Relaxed structures: In4AlN5

In In4AlN5, every In atom was replaced by Ga or Sb. Each began in the structure of In4AlN5, and the atoms and the lattice relaxed within its symmetry.

In4AlN5 (I-4m2), relaxed in vdW-DF2 (VASP):
{"group": "I-4m2", "cell": {"a": 3.526, "c": 25.256}, "sites": [["Al", "2c", 0, 0.5, 0.25], ["In", "4f", 0, 0.5, 0.053], ["In", "4f", 0, 0.5, 0.659], ["N", "2a", 0, 0, 0], ["N", "4e", 0, 0, 0.2132], ["N", "4e", 0, 0, 0.394]]}

In4AlN5 (I-4m2), relaxed in r2SCAN+D3(BJ)-ATM+SOC (our DFT code):
{"group": "I-4m2", "cell": {"a": 3.426, "c": 24.394}, "sites": [["Al", "2c", 0, 0.5, 0.25], ["In", "4f", 0, 0.5, 0.053], ["In", "4f", 0, 0.5, 0.6589], ["N", "2a", 0, 0, 0], ["N", "4e", 0, 0, 0.2125], ["N", "4e", 0, 0, 0.3941]]}

Ga4AlN5 (I-4m2), relaxed in vdW-DF2 (VASP):
{"group": "I-4m2", "cell": {"a": 3.256, "c": 22.996}, "sites": [["Al", "2c", 0, 0.5, 0.25], ["Ga", "4f", 0, 0.5, 0.0509], ["Ga", "4f", 0, 0.5, 0.6528], ["N", "2a", 0, 0, 0], ["N", "4e", 0, 0, 0.2045], ["N", "4e", 0, 0, 0.3982]]}

Ga4AlN5 (I-4m2), relaxed in r2SCAN+D3(BJ)-ATM+SOC (our DFT code):
{"group": "I-4m2", "cell": {"a": 3.157, "c": 22.286}, "sites": [["Al", "2c", 0, 0.5, 0.25], ["Ga", "4f", 0, 0.5, 0.0506], ["Ga", "4f", 0, 0.5, 0.652], ["N", "2a", 0, 0, 0], ["N", "4e", 0, 0, 0.2031], ["N", "4e", 0, 0, 0.3988]]}

Ga4AlN5 (I-4m2), relaxed in HSE06 (our DFT code):
{"group": "I-4m2", "cell": {"a": 3.163, "c": 22.327}, "sites": [["Al", "2c", 0, 0.5, 0.25], ["Ga", "4f", 0, 0.5, 0.0506], ["Ga", "4f", 0, 0.5, 0.652], ["N", "2a", 0, 0, 0], ["N", "4e", 0, 0, 0.2031], ["N", "4e", 0, 0, 0.3987]]}

Sb4AlN5 (I-4m2), unstable to distortion according to a learned potential, relaxed in PBEsol (our DFT code):
{"group": "I-4m2", "cell": {"a": 3.251, "c": 30.793}, "sites": [["Al", "2c", 0, 0.5, 0.25], ["N", "2a", 0, 0, 0], ["N", "4e", 0, 0, 0.2175], ["N", "4e", 0, 0, 0.4103], ["Sb", "4f", 0, 0.5, 0.0511], ["Sb", "4f", 0, 0.5, 0.6683]]}

Sb4AlN5 (I-4m2), unstable to distortion according to a learned potential, relaxed in LDA (VASP):
{"group": "I-4m2", "cell": {"a": 3.23, "c": 30.413}, "sites": [["Al", "2c", 0, 0.5, 0.25], ["N", "2a", 0, 0, 0], ["N", "4e", 0, 0, 0.2173], ["N", "4e", 0, 0, 0.4085], ["Sb", "4f", 0, 0.5, 0.0517], ["Sb", "4f", 0, 0.5, 0.6676]]}

Sb4AlN5 (I-4m2), unstable to distortion according to a learned potential, relaxed in vdW-DF2 (VASP):
{"group": "I-4m2", "cell": {"a": 3.402, "c": 31.52}, "sites": [["Al", "2c", 0, 0.5, 0.25], ["N", "2a", 0, 0, 0], ["N", "4e", 0, 0, 0.2191], ["N", "4e", 0, 0, 0.4106], ["Sb", "4f", 0, 0.5, 0.0512], ["Sb", "4f", 0, 0.5, 0.6699]]}

Sb4AlN5 (I-4m2), unstable to distortion according to a learned potential, relaxed in r2SCAN+D3(BJ)-ATM+SOC (our DFT code):
{"group": "I-4m2", "cell": {"a": 3.244, "c": 31.56}, "sites": [["Al", "2c", 0, 0.5, 0.25], ["N", "2a", 0, 0, 0], ["N", "4e", 0, 0, 0.2185], ["N", "4e", 0, 0, 0.4145], ["Sb", "4f", 0, 0.5, 0.0496], ["Sb", "4f", 0, 0.5, 0.6706]]}

Sb4AlN5 (I-4m2), unstable to distortion according to a learned potential, relaxed in HSE06 (our DFT code):
{"group": "I-4m2", "cell": {"a": 3.252, "c": 31.646}, "sites": [["Al", "2c", 0, 0.5, 0.25], ["N", "2a", 0, 0, 0], ["N", "4e", 0, 0, 0.2186], ["N", "4e", 0, 0, 0.4162], ["Sb", "4f", 0, 0.5, 0.0488], ["Sb", "4f", 0, 0.5, 0.6716]]}

Ga4AlN5 (I-4m2), held on the lattice of In4AlN5, relaxed in r2SCAN (our DFT code):
{"group": "I-4m2", "cell": {"a": 3.435, "c": 24.451}, "sites": [["Al", "2c", 0, 0.5, 0.25], ["Ga", "4f", 0, 0.5, 0.0506], ["Ga", "4f", 0, 0.5, 0.6519], ["N", "2a", 0, 0, 0], ["N", "4e", 0, 0, 0.2033], ["N", "4e", 0, 0, 0.3988]]}

Ga4AlN5 (I-4m2), held on the lattice of In4AlN5, relaxed in PBEsol (our DFT code):
{"group": "I-4m2", "cell": {"a": 3.432, "c": 24.354}, "sites": [["Al", "2c", 0, 0.5, 0.25], ["Ga", "4f", 0, 0.5, 0.0506], ["Ga", "4f", 0, 0.5, 0.6518], ["N", "2a", 0, 0, 0], ["N", "4e", 0, 0, 0.2031], ["N", "4e", 0, 0, 0.3988]]}

Ga4AlN5 (I-4m2), held on the lattice of In4AlN5, relaxed in vdW-DF2 (VASP):
{"group": "I-4m2", "cell": {"a": 3.526, "c": 25.249}, "sites": [["Al", "2c", 0, 0.5, 0.25], ["Ga", "4f", 0, 0.5, 0.051], ["Ga", "4f", 0, 0.5, 0.6531], ["N", "2a", 0, 0, 0], ["N", "4e", 0, 0, 0.2054], ["N", "4e", 0, 0, 0.398]]}

Ga4AlN5 (I-4m2), held on the lattice of In4AlN5, relaxed in r2SCAN+D3(BJ)-ATM+SOC (our DFT code):
{"group": "I-4m2", "cell": {"a": 3.426, "c": 24.39}, "sites": [["Al", "2c", 0, 0.5, 0.25], ["Ga", "4f", 0, 0.5, 0.0506], ["Ga", "4f", 0, 0.5, 0.6519], ["N", "2a", 0, 0, 0], ["N", "4e", 0, 0, 0.2033], ["N", "4e", 0, 0, 0.3988]]}

Ga4AlN5 (I-4m2), held on the lattice of In4AlN5, relaxed in HSE06 (our DFT code):
{"group": "I-4m2", "cell": {"a": 3.43, "c": 24.332}, "sites": [["Al", "2c", 0, 0.5, 0.25], ["Ga", "4f", 0, 0.5, 0.0506], ["Ga", "4f", 0, 0.5, 0.6519], ["N", "2a", 0, 0, 0], ["N", "4e", 0, 0, 0.2031], ["N", "4e", 0, 0, 0.3988]]}
